TaCoRe (P3m1)

TaCoRe was modelled from TaWMo (P3m1; itself made from W by substitution) by replacing W by Co, then replacing Mo by Re.

PBE: plane-wave DFT (VASP), gave the structure
MACE-MPA-0: machine-learned potential, relaxed for itself
SCAN: meta-GGA DFT (VASP), at the PBE geometry
AM05: plane-wave DFT (Quantum ESPRESSO), at the PBE geometry

Computing times, on virtual CPUs of a shared server
Method | k-points | One run
PBE (VASP) | 10×10×14 | not given
AM05 (Quantum ESPRESSO) | 10×10×14 | 6 min on 2 CPUs
SCAN (VASP) | 10×10×14 | not given
MACE-MPA-0 | n/a | under 1 s on 1 CPU
One run is the wall time to compute the 3-atom cell from scratch, at fixed geometry with those k-points, plus any analysis of its bands, orbitals and charges, which differs between methods.

The density of states is a broadened average over interpolated bands, and can be 20% or more from the value at the Fermi level itself. The Fermi velocity is from interpolated bands, which at times puts it 10 to 20% too low. Bulk TaCoRe was computed with parallel spins. At its relaxed geometry under PBE, the lower of two antiparallel starts ends about 40 meV per magnetic atom higher, and no other order was tried.

The crystal is trigonal (P3m1). Its primitive cell in fractional coordinates:
a, b, c = 4.387, 4.387, 2.684 Å; α, β, γ = 90°, 90°, 120°
Re 0.3333 0.6667 0.6752
Ta 0.6667 0.3333 0.3268
Co 0 0 0.998

Property | PBE | MACE-MPA-0 | SCAN | AM05
Formation energy (eV/atom) | 0.057 | 0.069 | n/a | n/a
Spin moment per atom (μB) | 0.71 | n/a | 0.72 | 0.68
Volume per atom (Å³) | 14.91 | 14.86 | n/a | n/a
Bulk modulus (GPa) | n/a | 246 | n/a | n/a
Density of states at E_F (states/eV per atom) | 1.00 | n/a | 0.70 | 1.12
Mean Fermi velocity (10⁵ m/s) | 3.2 | n/a | 4.5 | 3.0

It has no band gap in PBE, and the states at the Fermi level are mainly Co d and Re d.

At 0 K, MACE-MPA-0 finds no imaginary vibration in a supercell of 48 atoms. In PBE it is unstable against its elements.